Trigonal Ta2TiCo9 from first principles

This crystal was derived from Ta2WCo9 (R3m; itself made from TaCo3 by substitution) by replacing W by Ti.

Method
r2SCAN: meta-GGA DFT (VASP), gave the structure
PBEsol: plane-wave DFT (VASP), relaxed for itself
MACE-MPA-0: machine-learned potential, relaxed for itself
revTPSS: meta-GGA DFT (VASP), at the r2SCAN geometry

Computing times, on virtual CPUs of a shared Intel Xeon server
Method | k-points | One run
r2SCAN (VASP) | 8×8×8 | 3.5 min on 8 CPUs
PBEsol (VASP) | 8×8×8 | 77 s on 8 CPUs
revTPSS (VASP) | 8×8×8 | 4.8 min on 8 CPUs
MACE-MPA-0 | n/a | under 1 s on 1 CPU
One run is the wall time to compute the 12-atom cell from scratch, at fixed geometry with those k-points, plus any analysis of its bands, orbitals and charges, which differs between methods.

The properties listed below are for a state with no moment on Co. The density of states is a broadened average over interpolated bands, and can be 20% or more from the value at the Fermi level itself.

Properties
Property | r2SCAN | PBEsol | MACE-MPA-0 | revTPSS
Formation energy (eV/atom) | −0.076 | −0.276 | −0.233 | n/a
Volume per atom (Å³) | 11.51 | 11.36 | 12.08 | n/a
Bulk modulus (GPa) | n/a | n/a | 220 | n/a
Density of states within 0.4 eV of E_F (states/eV per atom) | 1.00 | 1.29 | n/a | 1.12

It has no band gap in r2SCAN, and the states at the Fermi level are mainly Co d.

Stability
At 0 K, MACE-MPA-0 finds no imaginary vibration in a supercell of 48 atoms.

Structure
The crystal is trigonal (R3m). Its primitive cell in POSCAR format:
Ta2TiCo9
1.0
-5.0877 0 0
-2.5438 0 -4.4061
2.5438 -6.1621 1.4687
Co Ta Ti
9 2 1
Direct
0.4981 0.4981 0.9982
0.4981 0.0019 0.9982
0.0019 0.4981 0.9982
0.7601 0.2863 0.3327
0.2863 0.2863 0.3327
0.2863 0.7601 0.3327
0.7136 0.2424 0.6697
0.2424 0.7136 0.6697
0.7136 0.7136 0.6697
0.0003 0.0003 0.0008
0.7809 0.7809 0.3426
0.2183 0.2183 0.6549